Relaxed structures: La2CuO4

In La2CuO4, every Cu atom was replaced by Ni or Pt. Each began in the structure of La2CuO4, and the atoms and the lattice relaxed within its symmetry.

La2CuO4 (I4/mmm), relaxed in PBE (CP2K):
{"group": "I4/mmm", "cell": {"a": 4.04, "c": 12.711}, "sites": [["Cu", "2a", 0, 0, 0], ["La", "4e", 0, 0, 0.3508], ["O", "4c", 0, 0.5, 0], ["O", "4d", 0, 0.5, 0.25]]}

La2NiO4 (I4/mmm), spin-polarized, relaxed in PBEsol (VASP):
{"group": "I4/mmm", "cell": {"a": 3.919, "c": 12.611}, "sites": [["La", "4e", 0, 0, 0.3518], ["Ni", "2a", 0, 0, 0], ["O", "4c", 0, 0.5, 0], ["O", "4d", 0, 0.5, 0.25]]}

La2NiO4 (I4/mmm), spin-polarized, relaxed in PBE (CP2K):
{"group": "I4/mmm", "cell": {"a": 3.998, "c": 12.827}, "sites": [["La", "4e", 0, 0, 0.3507], ["Ni", "2a", 0, 0, 0], ["O", "4c", 0, 0.5, 0], ["O", "4d", 0, 0.5, 0.25]]}

La2PtO4 (I4/mmm), unstable to distortion according to a learned potential, relaxed in PBE (CP2K):
{"group": "I4/mmm", "cell": {"a": 4.104, "c": 12.84}, "sites": [["La", "4e", 0, 0, 0.3469], ["O", "4c", 0, 0.5, 0], ["O", "4d", 0, 0.5, 0.25], ["Pt", "2a", 0, 0, 0]]}

La2PtO4 (I4/mmm), held on the lattice of La2CuO4, relaxed in PBEsol (VASP):
{"group": "I4/mmm", "cell": {"a": 3.961, "c": 12.494}, "sites": [["La", "4e", 0, 0, 0.3494], ["O", "4c", 0, 0.5, 0], ["O", "4d", 0, 0.5, 0.25], ["Pt", "2a", 0, 0, 0]]}

La2PtO4 (I4/mmm), held on the lattice of La2CuO4, relaxed in PBE (CP2K):
{"group": "I4/mmm", "cell": {"a": 4.04, "c": 12.711}, "sites": [["La", "4e", 0, 0, 0.3482], ["O", "4c", 0, 0.5, 0], ["O", "4d", 0, 0.5, 0.25], ["Pt", "2a", 0, 0, 0]]}
